Crystal record: GdAg3P3 (Cmcm)

The starting structure is that of HoZn3P3 (P63/mmc), with Ho replaced by Gd, and Zn replaced by Ag.

Method
VASP relaxed the atoms and the lattice in PBE+U, with PBE PAW potentials (P, Ag, Gd), a 520 eV cutoff, Gaussian smearing of 0.1 eV, U = 6 eV on Gd f and 6×4×2 k-points along the computed cell's own vectors. The spins are collinear and spin–orbit coupling is left out, so no moment has an orbital part. An atom's moment is the part within a sphere round it, so the atoms' moments needn't add up to the cell's. In a test, a search of spin orders like the one below ended with antiparallel spins for three in four known antiferromagnets, and with parallel ones for seven in eight ferromagnets.

Computing times, on virtual CPUs of a shared Intel Xeon server
Method | k-points | Work | Runs | Total CPU time
PBE+U (VASP) | 6×4×2 | 1 cell of 28 atoms, relaxed | 11 | 32 h
A total includes any relaxation, mostly from another method's geometry, and further runs for band edges, spin states, other properties or references, whose cells and meshes can differ.

A machine-learned potential finds that the relaxed structure, once disturbed, distorts and gains about 26 meV per atom or more. The relaxed crystal lies within 0.1 Å of the higher symmetry P63/mmc. In a test of crystals so near a higher symmetry, about one in twenty had stopped over 1 meV per atom short of its minimum. The PBE+U formation energy is against the pure elements, each relaxed by the same method, and has no fitted corrections. In a test on known compounds, such values lay typically 0.05 eV per atom from measured enthalpies, and over 0.18 in one case of ten. It doesn't show whether the crystal is stable against other compounds.

Structure
The crystal is orthorhombic (Cmcm). Its 28-atom cell in extended XYZ format, in Å:
28
Lattice="4.1815 0 0 0 7.2923 0 0 0 19.4976" pbc="T T T"
P 2.091 1.21 1.578
P 0 2.436 17.92
P 0 2.436 11.326
P 2.091 1.21 8.171
P 2.091 1.193 14.623
P 0 2.453 4.874
P 0 4.856 1.578
P 2.091 6.082 17.92
P 2.091 6.082 11.326
P 0 4.856 8.171
P 0 4.839 14.623
P 2.091 6.099 4.874
Ag 2.091 1.232 4.874
Ag 0 2.414 14.623
Ag 2.091 1.222 12.092
Ag 0 2.424 7.406
Ag 0 2.424 2.343
Ag 2.091 1.222 17.154
Ag 0 4.878 4.874
Ag 2.091 6.06 14.623
Ag 0 4.868 12.092
Ag 2.091 6.07 7.406
Ag 2.091 6.07 2.343
Ag 0 4.868 17.154
Gd 0 0 9.749
Gd 0 0 0
Gd 2.091 3.646 9.749
Gd 2.091 3.646 0

Spin moments in μB, in the same order of atoms:
PBE+U: −0.01 0.01 0.01 −0.01 −0.02 0.02 0.01 −0.01 −0.01 0.01 0.02 −0.02 0.00 0.00 0.00 0.00 0.00 0.00 0.00 0.00 0.00 0.00 0.00 0.00 6.89 6.89 −6.89 −6.89

Results
Property | Method and value
Net spin moment of the 28-atom cell | PBE+U gives 0.00 μB
Formation energy | PBE+U gives −0.182 eV/atom
Volume | PBE+U gives 21.23 Å³ per atom

In PBE+U the state given has antiparallel spins that cancel, and no gap or one of under 0.1 eV. Its spins started with sizes of 7 μB on Gd. The cell was doubled to hold this order. The crystal was first relaxed from a start with parallel spins, and two other patterns of signs were then tried at that geometry. The lower lay 3 meV per atom of Gd below the first state, so it was relaxed in its turn and is the one given. The first had parallel spins, with a net moment of 28.31 μB for this cell. So small a difference leaves the true order open. The relaxation kept the symmetry of the atoms and their starting spins. Any distortions of under 0.02 Å were then averaged out. The crystal started in the space group P63/mmc and ended in Cmcm. That change may belong to this one state at 0 K, and need not be seen in a sample.